Orthorhombic SnHg2S3 from first principles

SnHg2S3 was modelled from SnGe2Te3 (Immm; itself made from GeTe by substitution) by replacing Te by S, then replacing Ge by Hg.

How was it computed?
PBEsol: plane-wave DFT (VASP), gave the structure
PET-MAD-S 1.6: machine-learned potential, relaxed for itself

Computing times, on virtual CPUs of a shared server
Method | k-points | One run
PBEsol (VASP) | 10×10×10 | 3 min on 2 CPUs
PET-MAD-S 1.6 | n/a | under 1 s on 1 CPU
One run is the wall time to compute the 6-atom cell from scratch, at fixed geometry with those k-points, plus any analysis of its bands, orbitals and charges, which differs between methods.

A machine-learned potential finds that this structure, once disturbed, distorts and gains at least 66 meV per atom. The density of states is a broadened average over interpolated bands, and can be 20% or more from the value at the Fermi level itself. The formation energy's elemental references include the S8 molecule.

Where are the atoms?
Orthorhombic, Immm (No. 71), with a = 3.933 Å, b = 5.498 Å, c = 11.741 Å
Hg 4i (0, 0, 0.3345)
Sn 2a (0, 0, 0)
S 2d (0, 1/2, 0), 4j (1/2, 0, 0.1655)

What is known of its stability?
At 0 K, PET-MAD-S 1.6 finds it unstable, with imaginary vibration at the zone centre (down to 33i cm⁻¹).

What does the calculation predict?
Property | Method and value
Formation energy (eV/atom) | PBEsol gives −0.224, PET-MAD-S 1.6 gives −0.227
Volume per atom (Å³) | PBEsol gives 21.16, PET-MAD-S 1.6 gives 21.99
Bulk modulus (GPa) | PET-MAD-S 1.6 gives 65
Density of states at E_F (states/eV per atom) | PBEsol gives 0.26

It has no band gap in PBEsol, and the states at the Fermi level are mainly S p and Hg s.